Computed properties of Hf3PdCoAgAl3 (P-6)

Hf3PdCoAgAl3 was derived from Hf3RhCoCuAl3 (P-6) by replacing Rh by Pd, then replacing Cu by Ag.

r2SCAN: meta-GGA DFT (VASP), gave the structure
PET-OMat-S: machine-learned potential, relaxed for itself
BEEF-vdW: plane-wave DFT (VASP), relaxed for itself

Computing times, on virtual CPUs of a shared Intel Xeon server
Method | k-points | One run
r2SCAN (VASP) | 5×5×9 | 5.7 min on 2 CPUs
BEEF-vdW (VASP) | 5×5×9 | 3.3 min on 1 CPU
LAK (VASP) | 5×5×9 | 15 min on 1 CPU
PET-OMat-S | n/a | under 1 s on 1 CPU
One run is the wall time to compute the 9-atom cell from scratch, at fixed geometry with those k-points, plus any analysis of its bands, orbitals and charges, which differs between methods.

The properties listed below are for a state with no moment on Co. BEEF-vdW is a GGA with nonlocal correlation for dispersion forces, fitted with surface chemistry in mind. The density of states is a broadened average over interpolated bands, and can be 20% or more from the value at the Fermi level itself.

The crystal is hexagonal (P-6). Its primitive cell in extended XYZ format, in Å:
9
Lattice="3.6057 -6.2453 0 3.6057 6.2453 0 0 0 3.3645" pbc="T T T"
Al 1.628 2.123 1.682
Al 4.631 3.774 1.682
Al 4.559 0.348 1.682
Co 0 0 1.682
Ag 3.606 2.082 0
Pd 3.606 -2.082 1.682
Hf 2.908 -4.332 0
Hf 2.006 -0.352 0
Hf 5.904 -1.561 0

At 0 K, PET-OMat-S finds it unstable, with imaginary vibration in a supercell of 36 atoms (down to 60i cm⁻¹).

Method | Formation energy (eV/atom) | Volume per atom (Å³) | Bulk modulus (GPa) | Density of states at E_F (states/eV per atom)
r2SCAN | −0.505 | 16.84 | n/a | 0.40
PET-OMat-S | −0.500 | 17.19 | 126 | n/a
BEEF-vdW | −0.454 | 17.29 | n/a | 0.50

It has no band gap in r2SCAN, and the states at the Fermi level are mainly Hf d and Co d.